Relaxed structures: NbMo11Al4

One point defect at a time was put into NbMo11Al4: Mo vacancy (site 1 of 3); Nb-on-Mo antisite (site 1 of 3). The perfect cell has 32 atoms. Its lattice was held, and the atoms relaxed.

A neutral Mo vacancy (site 1 of 3) in NbMo11Al4 (I-42m), 32-atom cell, relaxed in r2SCAN:
31
Lattice="-7.022 0 0 0 -7.022 0 0 0 9.9235" pbc="T T T"
Mo -3.512 -3.518 0.002
Mo -4.386 -6.137 1.237
Al -1.763 -5.259 1.248
Mo -6.131 -4.395 1.238
Mo -0.879 -2.64 1.241
Mo -2.633 -0.888 1.242
Al -5.258 -1.767 1.251
Mo -3.513 -3.518 2.477
Mo -7.019 -0.002 2.497
Mo -2.609 -6.173 3.698
Al -5.264 -5.305 3.739
Mo -0.865 -4.402 3.728
Mo -6.145 -2.639 3.73
Al -1.74 -1.769 3.726
Mo -4.366 -0.894 3.701
Mo -0.057 -7.013 4.975
Nb -3.529 -3.493 4.988
Al -1.786 -5.26 6.218
Mo -6.136 -4.408 6.195
Mo -0.866 -2.631 6.208
Al -5.284 -1.685 6.209
Mo -2.681 -0.83 6.185
Mo -0.036 -7.007 7.411
Mo -3.516 -3.451 7.461
Al -5.227 -5.279 8.619
Mo -2.621 -6.163 8.703
Mo -0.876 -4.384 8.682
Mo -6.133 -2.644 8.674
Al -1.749 -1.765 8.665
Mo -4.362 -0.896 8.71
Nb -7.012 -7.014 9.917

A neutral Mo vacancy (site 1 of 3) in NbMo11Al4 (I-42m), 32-atom cell, relaxed in PBEsol:
31
Lattice="-6.9839 0 0 0 -6.9839 0 0 0 9.8714" pbc="T T T"
Mo -3.493 -3.5 0.001
Mo -4.362 -6.104 1.231
Al -1.753 -5.231 1.241
Mo -6.097 -4.372 1.231
Mo -0.873 -2.628 1.236
Al -5.231 -1.758 1.243
Mo -2.618 -0.884 1.236
Mo -3.495 -3.5 2.466
Mo -6.981 -0.002 2.482
Mo -2.596 -6.139 3.678
Al -5.233 -5.278 3.728
Mo -0.861 -4.379 3.709
Mo -6.112 -2.625 3.712
Al -1.732 -1.759 3.705
Mo -4.344 -0.889 3.678
Mo -0.058 -6.975 4.947
Nb -3.511 -3.47 4.961
Al -1.786 -5.233 6.184
Mo -6.104 -4.38 6.163
Mo -0.863 -2.615 6.175
Al -5.253 -1.663 6.176
Mo -2.663 -0.826 6.157
Mo -0.039 -6.968 7.376
Mo -3.497 -3.431 7.419
Al -5.195 -5.255 8.565
Mo -0.87 -4.362 8.634
Mo -6.099 -2.63 8.627
Al -1.738 -1.757 8.622
Mo -2.605 -6.13 8.658
Mo -4.337 -0.893 8.665
Nb -6.973 -6.976 9.864

A neutral Nb-on-Mo antisite (site 1 of 3) in NbMo11Al4 (I-42m), 32-atom cell, relaxed in r2SCAN:
32
Lattice="-7.022 0 0 0 -7.022 0 0 0 9.9235" pbc="T T T"
Mo -3.507 -3.511 0.004
Nb -7.02 -0.003 0.003
Mo -4.38 -6.145 1.242
Al -1.763 -5.259 1.247
Mo -6.142 -4.383 1.242
Mo -0.88 -2.639 1.241
Al -5.257 -1.765 1.246
Mo -2.637 -0.882 1.241
Mo -3.509 -3.513 2.462
Mo -7.02 -0.002 2.492
Mo -2.628 -6.15 3.712
Al -5.28 -5.27 3.704
Mo -0.874 -4.391 3.716
Mo -6.151 -2.628 3.715
Al -1.746 -1.747 3.712
Mo -4.391 -0.877 3.708
Nb -3.509 -3.501 4.956
Mo -0.009 -0.003 4.957
Nb -4.394 -6.151 6.206
Al -1.737 -5.269 6.208
Mo -6.16 -4.381 6.203
Mo -0.877 -2.626 6.202
Al -5.282 -1.761 6.21
Mo -2.619 -0.885 6.203
Mo -0.007 0 7.432
Mo -3.51 -3.505 7.461
Mo -2.634 -6.143 8.693
Al -5.262 -5.251 8.692
Mo -0.883 -4.382 8.687
Mo -6.143 -2.636 8.687
Al -1.763 -1.765 8.677
Mo -4.381 -0.885 8.692

A neutral Nb-on-Mo antisite (site 1 of 3) in NbMo11Al4 (I-42m), 32-atom cell, relaxed in PBEsol:
32
Lattice="-6.9839 0 0 0 -6.9839 0 0 0 9.8714" pbc="T T T"
Mo -3.488 -3.492 0.004
Nb -6.982 -0.003 0.003
Mo -4.357 -6.111 1.236
Al -1.753 -5.231 1.24
Mo -6.108 -4.36 1.236
Mo -0.875 -2.625 1.235
Al -5.229 -1.756 1.24
Mo -2.622 -0.878 1.235
Mo -3.49 -3.494 2.452
Mo -6.982 -0.002 2.477
Mo -2.613 -6.116 3.691
Al -5.251 -5.242 3.686
Mo -0.87 -4.367 3.696
Mo -6.118 -2.614 3.695
Al -1.737 -1.738 3.693
Mo -4.367 -0.872 3.688
Nb -3.49 -3.482 4.93
Mo -0.009 -0.003 4.932
Nb -4.37 -6.117 6.173
Al -1.728 -5.24 6.176
Mo -6.126 -4.359 6.171
Mo -0.872 -2.612 6.17
Al -5.253 -1.751 6.177
Mo -2.606 -0.878 6.171
Mo -3.491 -3.485 7.42
Mo -0.007 -0.001 7.394
Mo -2.62 -6.109 8.647
Al -5.234 -5.223 8.645
Mo -0.878 -4.359 8.641
Mo -6.109 -2.622 8.641
Al -1.753 -1.755 8.631
Mo -4.357 -0.88 8.647
